Relaxed structures: Ta2WSi6

The outermost plane of Ta on both faces of a (001) film of Ta2WSi6 was replaced by V, Nb or Hf. The film has 18 atoms in its cell. They relaxed, at the in-plane lattice that an earlier step gave it.

A (001) film of Ta2WSi6, about 13 Å thick ({0001} on the underlying hexagonal axes), relaxed in PBE (Quantum ESPRESSO):
18
Lattice="4.7755 0 0 -2.3509 4.1142 0 0 0 23.944" pbc="T T F"
Si -0.057 1.429 6.424
Si 2.482 2.686 6.424
Ta 2.388 0 6.577
Si 1.133 0.663 8.66
W -1.175 2.057 8.741
Si 1.292 3.451 8.66
Si 3.645 0.647 10.859
Ta 1.212 2.057 10.883
Si -1.22 3.467 10.859
Ta 2.388 0 13.061
Si 0.016 1.303 13.085
Si 2.408 2.812 13.085
W -1.175 2.057 15.203
Si 1.147 0.639 15.284
Si 1.278 3.475 15.284
Ta 1.212 2.057 17.367
Si 3.574 0.774 17.52
Si -1.149 3.34 17.52

A (001) film of Ta2WSi6, about 13 Å thick ({0001} on the underlying hexagonal axes), with V for the outermost Ta, spin-polarized, relaxed in PBE (Quantum ESPRESSO):
18
Lattice="4.7755 0 0 -2.3509 4.1142 0 0 0 24.0972" pbc="T T F"
Si -0.021 1.442 6.55
Si 2.445 2.672 6.55
V 2.388 0 6.75
Si 1.152 0.657 8.722
Si 1.272 3.457 8.722
W -1.175 2.057 8.819
Si 3.647 0.649 10.938
Si -1.223 3.465 10.938
Ta 1.212 2.057 10.959
Ta 2.388 0 13.138
Si 0.014 1.301 13.159
Si 2.411 2.813 13.159
W -1.175 2.057 15.279
Si 1.151 0.659 15.375
Si 1.273 3.455 15.375
V 1.212 2.057 17.347
Si 3.544 0.75 17.547
Si -1.119 3.364 17.547

A (001) film of Ta2WSi6, about 13 Å thick ({0001} on the underlying hexagonal axes), with Nb for the outermost Ta, relaxed in PBE (Quantum ESPRESSO):
18
Lattice="4.7755 0 0 -2.3509 4.1142 0 0 0 24.0972" pbc="T T F"
Nb 2.388 0 6.627
Si -0.03 1.413 6.554
Si 2.455 2.702 6.554
Si 1.145 0.655 8.729
Si 1.28 3.459 8.729
W -1.175 2.057 8.83
Si 3.648 0.646 10.941
Si -1.223 3.468 10.941
Ta 1.212 2.057 10.957
Ta 2.388 0 13.141
Si 0.015 1.3 13.156
Si 2.409 2.815 13.156
W -1.175 2.057 15.267
Si 1.146 0.653 15.368
Si 1.279 3.461 15.368
Si 3.574 0.743 17.543
Nb 1.212 2.057 17.47
Si -1.149 3.371 17.543

A (001) film of Ta2WSi6, about 13 Å thick ({0001} on the underlying hexagonal axes), with Hf for the outermost Ta, relaxed in PBE (Quantum ESPRESSO):
18
Lattice="4.7755 0 0 -2.3509 4.1142 0 0 0 24.0972" pbc="T T F"
Hf 2.388 0 6.459
Si -0.007 1.396 6.583
Si 2.432 2.718 6.583
Si 1.168 0.653 8.74
Si 1.257 3.461 8.74
W -1.175 2.057 8.816
Si 3.647 0.653 10.943
Si -1.223 3.461 10.943
Ta 1.212 2.057 10.96
Ta 2.388 0 13.137
Si 0.01 1.303 13.154
Si 2.414 2.811 13.154
W -1.175 2.057 15.281
Si 1.156 0.674 15.357
Si 1.269 3.44 15.357
Si 3.576 0.715 17.514
Si -1.151 3.399 17.514
Hf 1.212 2.057 17.638
